Relaxed structures: TiCu4ZnAl2

In TiCu4ZnAl2, every Ti atom was replaced by Sc, Zr or Hf. Each began in the structure of TiCu4ZnAl2, and the atoms and the lattice relaxed within its symmetry.

TiCu4ZnAl2 (P4/mmm), relaxed in LDA (GPAW):
{"group": "P4/mmm", "cell": {"a": 3.964, "c": 6.418}, "sites": [["Al", "1b", 0, 0, 0.5], ["Al", "1c", 0.5, 0.5, 0], ["Cu", "4i", 0, 0.5, 0.2601], ["Ti", "1a", 0, 0, 0], ["Zn", "1d", 0.5, 0.5, 0.5]]}

TiCu4ZnAl2 (P4/mmm), relaxed in SG4 (VASP):
{"group": "P4/mmm", "cell": {"a": 4.013, "c": 6.5}, "sites": [["Al", "1b", 0, 0, 0.5], ["Al", "1c", 0.5, 0.5, 0], ["Cu", "4i", 0, 0.5, 0.2596], ["Ti", "1a", 0, 0, 0], ["Zn", "1d", 0.5, 0.5, 0.5]]}

TiCu4ZnAl2 (P4/mmm), relaxed in r2SCAN+SOC (our DFT code):
{"group": "P4/mmm", "cell": {"a": 4.03, "c": 6.475}, "sites": [["Al", "1b", 0, 0, 0.5], ["Al", "1c", 0.5, 0.5, 0], ["Cu", "4i", 0, 0.5, 0.26], ["Ti", "1a", 0, 0, 0], ["Zn", "1d", 0.5, 0.5, 0.5]]}

ScCu4ZnAl2 (P4/mmm), relaxed in SG4 (VASP) (doubtful: the k-mesh, or the interpolation on it, may be too coarse):
{"group": "P4/mmm", "cell": {"a": 4.139, "c": 6.418}, "sites": [["Al", "1b", 0, 0, 0.5], ["Al", "1c", 0.5, 0.5, 0], ["Cu", "4i", 0, 0.5, 0.2686], ["Sc", "1a", 0, 0, 0], ["Zn", "1d", 0.5, 0.5, 0.5]]}

ScCu4ZnAl2 (P4/mmm), relaxed in r2SCAN+SOC (our DFT code) (doubtful: the k-mesh, or the interpolation on it, may be too coarse):
{"group": "P4/mmm", "cell": {"a": 4.151, "c": 6.417}, "sites": [["Al", "1b", 0, 0, 0.5], ["Al", "1c", 0.5, 0.5, 0], ["Cu", "4i", 0, 0.5, 0.2694], ["Sc", "1a", 0, 0, 0], ["Zn", "1d", 0.5, 0.5, 0.5]]}

ScCu4ZnAl2 (P4/mmm), relaxed in HSE06 (our DFT code) (doubtful: the k-mesh, or the interpolation on it, may be too coarse):
{"group": "P4/mmm", "cell": {"a": 4.293, "c": 6.176}, "sites": [["Al", "1b", 0, 0, 0.5], ["Al", "1c", 0.5, 0.5, 0], ["Cu", "4i", 0, 0.5, 0.2657], ["Sc", "1a", 0, 0, 0], ["Zn", "1d", 0.5, 0.5, 0.5]]}

ZrCu4ZnAl2 (P4/mmm), relaxed in PBEsol (our DFT code):
{"group": "P4/mmm", "cell": {"a": 4.097, "c": 6.594}, "sites": [["Al", "1b", 0, 0, 0.5], ["Al", "1c", 0.5, 0.5, 0], ["Cu", "4i", 0, 0.5, 0.2731], ["Zn", "1d", 0.5, 0.5, 0.5], ["Zr", "1a", 0, 0, 0]]}

ZrCu4ZnAl2 (P4/mmm), relaxed in SG4 (VASP):
{"group": "P4/mmm", "cell": {"a": 4.103, "c": 6.605}, "sites": [["Al", "1b", 0, 0, 0.5], ["Al", "1c", 0.5, 0.5, 0], ["Cu", "4i", 0, 0.5, 0.2729], ["Zn", "1d", 0.5, 0.5, 0.5], ["Zr", "1a", 0, 0, 0]]}

ZrCu4ZnAl2 (P4/mmm), relaxed in r2SCAN+SOC (our DFT code):
{"group": "P4/mmm", "cell": {"a": 4.117, "c": 6.613}, "sites": [["Al", "1b", 0, 0, 0.5], ["Al", "1c", 0.5, 0.5, 0], ["Cu", "4i", 0, 0.5, 0.2743], ["Zn", "1d", 0.5, 0.5, 0.5], ["Zr", "1a", 0, 0, 0]]}

ZrCu4ZnAl2 (P4/mmm), relaxed in HSE06 (our DFT code):
{"group": "P4/mmm", "cell": {"a": 4.134, "c": 6.732}, "sites": [["Al", "1b", 0, 0, 0.5], ["Al", "1c", 0.5, 0.5, 0], ["Cu", "4i", 0, 0.5, 0.2724], ["Zn", "1d", 0.5, 0.5, 0.5], ["Zr", "1a", 0, 0, 0]]}

HfCu4ZnAl2 (P4/mmm), relaxed in PBEsol (our DFT code):
{"group": "P4/mmm", "cell": {"a": 4.086, "c": 6.56}, "sites": [["Al", "1b", 0, 0, 0.5], ["Al", "1c", 0.5, 0.5, 0], ["Cu", "4i", 0, 0.5, 0.27], ["Hf", "1a", 0, 0, 0], ["Zn", "1d", 0.5, 0.5, 0.5]]}

HfCu4ZnAl2 (P4/mmm), relaxed in LDA (GPAW):
{"group": "P4/mmm", "cell": {"a": 4.045, "c": 6.489}, "sites": [["Al", "1b", 0, 0, 0.5], ["Al", "1c", 0.5, 0.5, 0], ["Cu", "4i", 0, 0.5, 0.2706], ["Hf", "1a", 0, 0, 0], ["Zn", "1d", 0.5, 0.5, 0.5]]}

HfCu4ZnAl2 (P4/mmm), relaxed in SG4 (VASP):
{"group": "P4/mmm", "cell": {"a": 4.092, "c": 6.566}, "sites": [["Al", "1b", 0, 0, 0.5], ["Al", "1c", 0.5, 0.5, 0], ["Cu", "4i", 0, 0.5, 0.2695], ["Hf", "1a", 0, 0, 0], ["Zn", "1d", 0.5, 0.5, 0.5]]}

HfCu4ZnAl2 (P4/mmm), relaxed in r2SCAN+SOC (our DFT code):
{"group": "P4/mmm", "cell": {"a": 4.102, "c": 6.572}, "sites": [["Al", "1b", 0, 0, 0.5], ["Al", "1c", 0.5, 0.5, 0], ["Cu", "4i", 0, 0.5, 0.2707], ["Hf", "1a", 0, 0, 0], ["Zn", "1d", 0.5, 0.5, 0.5]]}

HfCu4ZnAl2 (P4/mmm), relaxed in HSE06 (our DFT code):
{"group": "P4/mmm", "cell": {"a": 4.121, "c": 6.713}, "sites": [["Al", "1b", 0, 0, 0.5], ["Al", "1c", 0.5, 0.5, 0], ["Cu", "4i", 0, 0.5, 0.2699], ["Hf", "1a", 0, 0, 0], ["Zn", "1d", 0.5, 0.5, 0.5]]}

ScCu4ZnAl2 (P4/mmm), held on the lattice of TiCu4ZnAl2, relaxed in r2SCAN (our DFT code):
{"group": "P4/mmm", "cell": {"a": 4.03, "c": 6.474}, "sites": [["Al", "1b", 0, 0, 0.5], ["Al", "1c", 0.5, 0.5, 0], ["Cu", "4i", 0, 0.5, 0.2683], ["Sc", "1a", 0, 0, 0], ["Zn", "1d", 0.5, 0.5, 0.5]]}

ScCu4ZnAl2 (P4/mmm), held on the lattice of TiCu4ZnAl2, relaxed in PBEsol (our DFT code):
{"group": "P4/mmm", "cell": {"a": 4.006, "c": 6.489}, "sites": [["Al", "1b", 0, 0, 0.5], ["Al", "1c", 0.5, 0.5, 0], ["Cu", "4i", 0, 0.5, 0.2672], ["Sc", "1a", 0, 0, 0], ["Zn", "1d", 0.5, 0.5, 0.5]]}

ScCu4ZnAl2 (P4/mmm), held on the lattice of TiCu4ZnAl2, relaxed in SG4 (VASP):
{"group": "P4/mmm", "cell": {"a": 4.013, "c": 6.499}, "sites": [["Al", "1b", 0, 0, 0.5], ["Al", "1c", 0.5, 0.5, 0], ["Cu", "4i", 0, 0.5, 0.2673], ["Sc", "1a", 0, 0, 0], ["Zn", "1d", 0.5, 0.5, 0.5]]}

ScCu4ZnAl2 (P4/mmm), held on the lattice of TiCu4ZnAl2, relaxed in r2SCAN+SOC (our DFT code):
{"group": "P4/mmm", "cell": {"a": 4.029, "c": 6.478}, "sites": [["Al", "1b", 0, 0, 0.5], ["Al", "1c", 0.5, 0.5, 0], ["Cu", "4i", 0, 0.5, 0.2683], ["Sc", "1a", 0, 0, 0], ["Zn", "1d", 0.5, 0.5, 0.5]]}

ScCu4ZnAl2 (P4/mmm), held on the lattice of TiCu4ZnAl2, relaxed in HSE06 (our DFT code):
{"group": "P4/mmm", "cell": {"a": 4.032, "c": 6.638}, "sites": [["Al", "1b", 0, 0, 0.5], ["Al", "1c", 0.5, 0.5, 0], ["Cu", "4i", 0, 0.5, 0.2671], ["Sc", "1a", 0, 0, 0], ["Zn", "1d", 0.5, 0.5, 0.5]]}
